Relaxed structures: CuAlO2

In CuAlO2, one Cu atom in 8 was replaced by Ge, In or Te. All runs used one cell of 32 atoms, in which the atoms and the lattice relaxed.

Ge substituting for Cu in CuAlO2 (P63/mmc), 1 in 8, relaxed in r2SCAN (VASP):
{"group": "P-6m2", "cell": {"a": 5.665, "c": 11.48}, "sites": [["Al", "2h", "1/3", "2/3", 0.2509], ["Al", "6n", 0.3337, 0.1669, 0.2541], ["Cu", "1f", "2/3", "1/3", 0.5], ["Cu", "3j", 0.5006, 0.0011, 0], ["Cu", "3k", 0.1692, 0.3384, 0.5], ["Ge", "1a", 0, 0, 0], ["O", "2g", 0, 0, 0.1766], ["O", "2i", "2/3", "1/3", 0.3368], ["O", "6n", 0.1686, 0.3372, 0.3375], ["O", "6n", 0.5004, 0.0008, 0.1664]]}

Ge substituting for Cu in CuAlO2 (P63/mmc), 1 in 8, relaxed in PBEsol (VASP):
{"group": "P-6m2", "cell": {"a": 5.68, "c": 11.458}, "sites": [["Al", "2h", "1/3", "2/3", 0.2507], ["Al", "6n", 0.3338, 0.1669, 0.2544], ["Cu", "1f", "2/3", "1/3", 0.5], ["Cu", "3j", 0.5008, 0.0017, 0], ["Cu", "3k", 0.1698, 0.3395, 0.5], ["Ge", "1a", 0, 0, 0], ["O", "2g", 0, 0, 0.1768], ["O", "2i", "2/3", "1/3", 0.3375], ["O", "6n", 0.1688, 0.3376, 0.3382], ["O", "6n", 0.5005, 0.001, 0.1658]]}

In substituting for Cu in CuAlO2 (P63/mmc), 1 in 8, relaxed in r2SCAN (VASP):
{"group": "P-6m2", "cell": {"a": 5.694, "c": 11.584}, "sites": [["Al", "2h", "1/3", "2/3", 0.2516], ["Al", "6n", 0.3334, 0.1667, 0.2573], ["Cu", "1f", "2/3", "1/3", 0.5], ["Cu", "3j", 0.5014, 0.0028, 0], ["Cu", "3k", 0.1719, 0.3437, 0.5], ["In", "1a", 0, 0, 0], ["O", "2g", 0, 0, 0.1864], ["O", "2i", "2/3", "1/3", 0.3376], ["O", "6n", 0.1705, 0.3411, 0.3392], ["O", "6n", 0.5005, 0.001, 0.1674]]}

In substituting for Cu in CuAlO2 (P63/mmc), 1 in 8, relaxed in PBEsol (VASP):
{"group": "P-6m2", "cell": {"a": 5.709, "c": 11.555}, "sites": [["Al", "2h", "1/3", "2/3", 0.2513], ["Al", "6n", 0.3335, 0.1668, 0.2575], ["Cu", "1f", "2/3", "1/3", 0.5], ["Cu", "3j", 0.5018, 0.0036, 0], ["Cu", "3k", 0.1723, 0.3446, 0.5], ["In", "1a", 0, 0, 0], ["O", "2g", 0, 0, 0.1865], ["O", "2i", "2/3", "1/3", 0.3383], ["O", "6n", 0.1707, 0.3414, 0.3397], ["O", "6n", 0.5006, 0.0013, 0.1668]]}

Te substituting for Cu in CuAlO2 (P63/mmc), 1 in 8, spin-polarized, relaxed in r2SCAN (VASP):
{"group": "P-6m2", "cell": {"a": 5.683, "c": 11.609}, "sites": [["Al", "2h", "1/3", "2/3", 0.2522], ["Al", "6n", 0.3366, 0.1683, 0.2576], ["Cu", "1f", "2/3", "1/3", 0.5], ["Cu", "3j", 0.5013, 0.0026, 0], ["Cu", "3k", 0.169, 0.338, 0.5], ["O", "2g", 0, 0, 0.1806], ["O", "2i", "2/3", "1/3", 0.3394], ["O", "6n", 0.1681, 0.3362, 0.3391], ["O", "6n", 0.5008, 0.0016, 0.1703], ["Te", "1a", 0, 0, 0]]}

Te substituting for Cu in CuAlO2 (P63/mmc), 1 in 8, spin-polarized, relaxed in PBEsol (VASP):
{"group": "P-6m2", "cell": {"a": 5.695, "c": 11.581}, "sites": [["Al", "2h", "1/3", "2/3", 0.2518], ["Al", "6n", 0.3366, 0.1683, 0.2577], ["Cu", "1f", "2/3", "1/3", 0.5], ["Cu", "3j", 0.5017, 0.0033, 0], ["Cu", "3k", 0.1695, 0.3389, 0.5], ["O", "2g", 0, 0, 0.181], ["O", "2i", "2/3", "1/3", 0.34], ["O", "6n", 0.1684, 0.3367, 0.3396], ["O", "6n", 0.5009, 0.0018, 0.1695], ["Te", "1a", 0, 0, 0]]}
